Crystal record: Ni2AuCuSn4 (P-31m)

This crystal was derived from Co2AuCuSn4 (P-3m1; itself made from SnCu by substitution) by replacing Co by Ni, then rearranging the Cu and Au atoms into a pattern of space group P-31m.

Structure relaxed by r2SCAN in our DFT code. Also run on that structure: the hybrid HSE06 (our DFT code). Relaxed separately: PBEsol (our DFT code) and the machine-learned potential PET-OMat-S.

Computing times, on virtual CPUs of a shared AMD EPYC server
Method | k-points | One run
r2SCAN (our DFT code) | 5×5×3 | 77 s on 2 CPUs
r2SCAN (VASP) | 5×5×3 | not given
PBEsol (our DFT code) | 5×5×3 | 77 s on 1 CPU
r2SCAN+rVV10 (our DFT code) | 5×5×3 | 47 s on 2 CPUs
HSE06 (our DFT code) | 5×5×3 | 86 s on 16 CPUs
HSE12s (our DFT code) | 5×5×3 | 78 s on 16 CPUs
PET-OMat-S | n/a | under 1 s on 1 CPU
One run is the wall time to compute the 24-atom cell from scratch, at fixed geometry with those k-points, plus any analysis of its bands, orbitals and charges, which differs between methods.

The properties listed below are for a state with no moment on Ni. HSE06 tends to make a metal's bands too wide and its moments too large, so a GGA is often nearer to measurement. The density of states is a broadened average over interpolated bands, and can be 20% or more from the value at the Fermi level itself. The k-mesh alone can make changes of about 3% in the density of states, so its trend here is hardly resolved.

The crystal is trigonal, P-31m (No. 162), with a = 7.067 Å, c = 10.380 Å. Its sites are Ni 4h (1/3, 2/3, 0.2560), 2e (0, 0, 0.2457); Cu 2d (1/3, 2/3, 1/2), 1a (0, 0, 0); Au 1b (0, 0, 1/2), 2c (1/3, 2/3, 0); Sn 6k (0, 0.3272, 0.1441), 6k (0, 0.3423, 0.6350).

Property | Method and value
Formation energy (eV/atom) | r2SCAN gives −0.146, PBEsol gives −0.229, PET-OMat-S gives −0.182
Volume per atom (Å³) | r2SCAN gives 18.71, PBEsol gives 18.40, PET-OMat-S gives 19.23
Bulk modulus (GPa) | PET-OMat-S gives 94
Density of states within 0.4 eV of E_F (states/eV per atom) | r2SCAN gives 0.41, HSE06 gives 0.33, PBEsol gives 0.43

It has no band gap in r2SCAN, and the states at the Fermi level are mainly Sn p and Ni d. It has none in HSE06 or HSE12s either.

At 0 K, PBEsol finds no imaginary vibration at the zone centre. In r2SCAN another ordering, of space group P-3m1, lies 9 meV/atom lower.